Trigonal In4Ga4Sb3As5 from first principles

In4Ga4Sb3As5 was modelled from In4Ga4P3As5 (P3m1; itself made from GaAs by substitution) by replacing P by Sb.

Method
PBE: plane-wave DFT (VASP), gave the structure
MACE-MPA-0: machine-learned potential, relaxed for itself

Computing times, on virtual CPUs of a shared server
Method | k-points | One run
PBE (VASP) | 7×7×1 | not given
SCAN (GPAW) | 7×7×1 | 12 min on 4 CPUs
MACE-MPA-0 | n/a | under 1 s on 1 CPU
One run is the wall time to compute the 16-atom cell from scratch, at fixed geometry with those k-points, plus any analysis of its bands, orbitals and charges, which differs between methods.

Structure
Trigonal, P3m1 (No. 156), with a = 4.335 Å, c = 28.601 Å
Sb 1b (1/3, 2/3, 0.2175), 1a (0, 0, 0.3444), 1b (1/3, 2/3, 0.4705)
Ga 1a (0, 0, 0.2499), 1b (1/3, 2/3, 0.3768), 1b (1/3, 2/3, 0.6317), 1b (1/3, 2/3, 0.8711)
As 1a (0, 0, 0.0847), 1a (0, 0, 0.6060), 1b (1/3, 2/3, 0.7192), 1a (0, 0, 0.8456), 1b (1/3, 2/3, 0.9589)
In 1b (1/3, 2/3, 0.1167), 1a (0, 0, 0.5127), 1a (0, 0, 0.7515), 1a (0, 0, 0.9907)

Properties
Formation energy (eV/atom): PBE gives −0.187, MACE-MPA-0 gives −0.206
Volume per atom (Å³): PBE gives 29.09, MACE-MPA-0 gives 29.14
Bulk modulus (GPa): MACE-MPA-0 gives 49

It has no band gap in PBE.

Stability
At 0 K, MACE-MPA-0 finds no imaginary vibration in a supercell of 64 atoms.